Relaxed structures: NbWSe2Te2

In NbWSe2Te2, one Te atom in 12 (site 1 of 4) was replaced by Cl, Br or I. All runs used one cell of 36 atoms, in which the atoms and the lattice relaxed.

NbWSe2Te2 (P3m1), relaxed in PBE+D3(BJ) (GPAW):
{"group": "P3m1", "cell": {"a": 3.434, "c": 26.318}, "sites": [["Nb", "1c", "2/3", "1/3", 0.3722], ["Nb", "1c", "2/3", "1/3", 0.8741], ["Se", "1a", 0, 0, 0.8105], ["Se", "1a", 0, 0, 0.9376], ["Se", "1c", "2/3", "1/3", 0.1834], ["Se", "1c", "2/3", "1/3", 0.6989], ["Te", "1a", 0, 0, 0.299], ["Te", "1a", 0, 0, 0.4456], ["Te", "1c", "2/3", "1/3", 0.0515], ["Te", "1c", "2/3", "1/3", 0.5669], ["W", "1a", 0, 0, 0.1224], ["W", "1a", 0, 0, 0.6378]]}

Cl substituting for Te (site 1 of 4) in NbWSe2Te2 (P3m1), 1 in 12, relaxed in PBE+D3(BJ) (GPAW):
{"group": "P31m", "cell": {"a": 5.923, "c": 26.181}, "sites": [["Cl", "1a", 0, 0, 0.5774], ["Nb", "1a", 0, 0, 0.3732], ["Nb", "1a", 0, 0, 0.8726], ["Nb", "2b", "1/3", "2/3", 0.3745], ["Nb", "2b", "1/3", "2/3", 0.8726], ["Se", "1a", 0, 0, 0.1845], ["Se", "1a", 0, 0, 0.6984], ["Se", "2b", "1/3", "2/3", 0.1845], ["Se", "2b", "1/3", "2/3", 0.6975], ["Se", "3c", 0, 0.6664, 0.8084], ["Se", "3c", 0, 0.6667, 0.9364], ["Te", "1a", 0, 0, 0.0514], ["Te", "2b", "1/3", "2/3", 0.0514], ["Te", "2b", "1/3", "2/3", 0.5634], ["Te", "3c", 0, 0.6656, 0.3003], ["Te", "3c", 0, 0.6693, 0.4478], ["W", "3c", 0, 0.6667, 0.123], ["W", "3c", 0, 0.6671, 0.6355]]}

Br substituting for Te (site 1 of 4) in NbWSe2Te2 (P3m1), 1 in 12, relaxed in PBE+D3(BJ) (GPAW):
{"group": "P31m", "cell": {"a": 5.936, "c": 26.179}, "sites": [["Br", "1a", 0, 0, 0.5714], ["Nb", "1a", 0, 0, 0.3734], ["Nb", "1a", 0, 0, 0.8729], ["Nb", "2b", "1/3", "2/3", 0.3745], ["Nb", "2b", "1/3", "2/3", 0.8729], ["Se", "1a", 0, 0, 0.1847], ["Se", "1a", 0, 0, 0.6972], ["Se", "2b", "1/3", "2/3", 0.1846], ["Se", "2b", "1/3", "2/3", 0.6982], ["Se", "3c", 0, 0.6666, 0.8088], ["Se", "3c", 0, 0.6667, 0.9366], ["Te", "1a", 0, 0, 0.0518], ["Te", "2b", "1/3", "2/3", 0.0518], ["Te", "2b", "1/3", "2/3", 0.5634], ["Te", "3c", 0, 0.6658, 0.3006], ["Te", "3c", 0, 0.6687, 0.4477], ["W", "3c", 0, 0.6619, 0.6357], ["W", "3c", 0, 0.6667, 0.1233]]}

I substituting for Te (site 1 of 4) in NbWSe2Te2 (P3m1), 1 in 12, relaxed in PBE+D3(BJ) (GPAW):
{"group": "P31m", "cell": {"a": 5.954, "c": 26.209}, "sites": [["I", "1a", 0, 0, 0.5646], ["Nb", "1a", 0, 0, 0.3734], ["Nb", "1a", 0, 0, 0.8734], ["Nb", "2b", "1/3", "2/3", 0.3737], ["Nb", "2b", "1/3", "2/3", 0.8734], ["Se", "1a", 0, 0, 0.1846], ["Se", "1a", 0, 0, 0.6968], ["Se", "2b", "1/3", "2/3", 0.1846], ["Se", "2b", "1/3", "2/3", 0.6991], ["Se", "3c", 0, 0.6666, 0.9369], ["Se", "3c", 0, 0.6668, 0.8095], ["Te", "1a", 0, 0, 0.0523], ["Te", "2b", "1/3", "2/3", 0.0523], ["Te", "2b", "1/3", "2/3", 0.5642], ["Te", "3c", 0, 0.6664, 0.3003], ["Te", "3c", 0, 0.6669, 0.4468], ["W", "3c", 0, 0.6588, 0.6364], ["W", "3c", 0, 0.6667, 0.1235]]}
